Computed properties of H2ZnSO5 (P-1)

H2ZnSO5 was built from H2CuSO5 (P-1) by replacing Cu by Zn.

How was it computed?
PBEsol: plane-wave DFT (VASP), gave the structure
HSE03: hybrid DFT (VASP), at the PBEsol geometry
r2SCAN: meta-GGA DFT (VASP), at the PBEsol geometry

Computing times, on virtual CPUs of a shared server
Method | k-points | One run
PBEsol (VASP) | 5×5×3 | 4.2 min on 1 CPU
r2SCAN (VASP) | 5×5×3 | 4.8 min on 6 CPUs
HSE03 (VASP) | 3×3×2 | 1.9 min on 16 CPUs
One run is the wall time to compute the 18-atom cell from scratch, at fixed geometry with those k-points, plus any analysis of its bands, orbitals and charges, which differs between methods.

The formation energy's elemental references include the S8 molecule.

Where are the atoms?
Triclinic, P-1 (No. 2), with a = 5.102 Å, b = 5.109 Å, c = 7.528 Å, α = 70.3°, β = 72.1°, γ = 89.6°
H 2i (0.832, 0.464, 0.189), 2i (0.043, 0.530, 0.289)
O 2i (0.278, 0.171, 0.089), 2i (0.712, 0.197, 0.155), 2i (0.674, 0.145, 0.602), 2i (0.308, 0.352, 0.340), 2i (0.118, 0.394, 0.755)
S 2i (0.403, 0.137, 0.246)
Zn 1h (1/2, 1/2, 1/2), 1a (0, 0, 0)

What does the calculation predict?
Property | Method and value
Band gap (eV) | PBEsol gives 4.43, HSE03 gives 6.28, r2SCAN gives 5.19
Formation energy (eV/atom) | PBEsol gives −1.420
Volume per atom (Å³) | PBEsol gives 9.71
Mean static permittivity | PBEsol gives 8.1
Harmonic-mean electron mass (m_e) | PBEsol gives 0.487, r2SCAN gives 0.479

In PBEsol the gap is direct; the valence edge is mainly O p; the conduction edge is mainly O s and Zn s. The machine-learned potential MACE-MPA-0 has no result, as it relaxes the crystal to another structure.

What is known of its stability?
At 0 K, PBEsol finds no imaginary vibration at the zone centre.